Computed properties of Ag2SnS2Te (Cmc21)

The starting structure is a calculated one from the Alexandria database (agm004751342).

The DFT code relaxed the cell in HSE06, with the DFT code's soft PAW datasets, plane waves to 420 eV, Gaussian smearing of 0.02 eV. That geometry also served for r2SCAN+rVV10+SOC. A copy was also relaxed with r2SCAN and the machine-learned potential SevenNet-0.

Computing times, on virtual CPUs of a shared AMD EPYC server
Method | k-points | One run
HSE06 | 4×4×4 | 1.7 min on 4 CPUs
r2SCAN | 4×4×4 | 1.6 min on 1 CPU
r2SCAN+rVV10+SOC | 4×4×4 | 1.8 min on 4 CPUs
HISS | 2×2×2 | 80 s on 1 CPU
SevenNet-0 | n/a | under 1 s on 1 CPU
One run is the wall time to compute the 12-atom cell from scratch, at fixed geometry with those k-points, plus any analysis of its bands, orbitals and charges, which differs between methods. Semilocal runs correct the energies, forces and stresses of HISS for a coarse k-mesh, and a single run's time leaves them out.

The formation energy's elemental references include the S8 molecule.

The crystal is orthorhombic, Cmc21 (No. 36), with a = 12.518 Å, b = 7.431 Å, c = 7.116 Å. Its sites are S 8b (0.1631, 0.168, 0.142); Ag 8b (0.1815, 0.150, 0.500); Sn 4a (0, 0.311, 0.056); Te 4a (0, 0.672, 0.161). Ag has 3 S at 2.56 to 2.58 and 1 Te at 2.87 Å; Sn has 2 S at 2.38 and 2 Te at 2.79 to 2.81 Å.

Band gap (eV): HSE06 gives 1.17, r2SCAN gives 0.53, r2SCAN+rVV10+SOC gives 0.55
Formation energy (eV/atom): HSE06 gives −0.275, r2SCAN gives −0.261, SevenNet-0 gives −0.201
Volume per atom (Å³): HSE06 gives 27.58, r2SCAN gives 27.28, SevenNet-0 gives 28.13
Bulk modulus (GPa): SevenNet-0 gives 45
Harmonic-mean electron mass (m_e): r2SCAN gives 0.094, r2SCAN+rVV10+SOC gives 0.098
Harmonic-mean hole mass (m_e): r2SCAN gives 0.23, r2SCAN+rVV10+SOC gives 0.22

In HSE06 the gap is direct. PBEsol in a DFT program disagrees on the band gap, giving 0.00 eV. The hybrid HISS in a DFT program disagrees on the band gap, giving 1.61 eV.

At 0 K, PBEsol in a DFT program finds no imaginary vibration at the zone centre.